Computed properties of Ti2Mg5 (R-3m)

Ti2Mg5 was derived from Ti2Al5 (R-3m; itself made from Al by substitution) by replacing Al by Mg.

Method
Structure relaxed by r2SCAN in the program VASP. Relaxed separately: PBEsol (VASP) and the machine-learned potential MACE-MPA-0.

Computing times, on virtual CPUs of a shared Intel Xeon server
Method | k-points | One run
r2SCAN (VASP) | 15×15×15 | 3.2 min on 16 CPUs
PBEsol (VASP) | 15×15×15 | 2.3 min on 4 CPUs
MACE-MPA-0 | n/a | under 1 s on 1 CPU
One run is the wall time to compute the 7-atom cell from scratch, at fixed geometry with those k-points, plus any analysis of its bands, orbitals and charges, which differs between methods.

The density of states is a broadened average over interpolated bands, and can be 20% or more from the value at the Fermi level itself.

Properties
Formation energy (eV/atom): r2SCAN gives 0.058, PBEsol gives 0.067, MACE-MPA-0 gives 0.053
Volume per atom (Å³): r2SCAN gives 20.57, PBEsol gives 20.34, MACE-MPA-0 gives 20.93
Bulk modulus (GPa): MACE-MPA-0 gives 52
Density of states at E_F (states/eV per atom): r2SCAN gives 0.58, PBEsol gives 0.67

It has no band gap in r2SCAN, and the states at the Fermi level are mainly Ti d.

Stability
At 0 K, MACE-MPA-0 finds no imaginary vibration in a supercell of 28 atoms. In r2SCAN it is unstable against its elements.

Structure
The crystal is trigonal (R-3m). Its primitive cell in POSCAR format:
Ti2Mg5
1.0
3.0803 0 0
-1.5402 -2.6677 0
0 1.7784 -17.5196
Mg Ti
5 2
Direct
0.4321 0.8641 0.2962
0.5679 0.1359 0.7038
0.2842 0.5684 0.8526
0 0 0
0.7158 0.4316 0.1474
0.1464 0.2927 0.4391
0.8536 0.7073 0.5609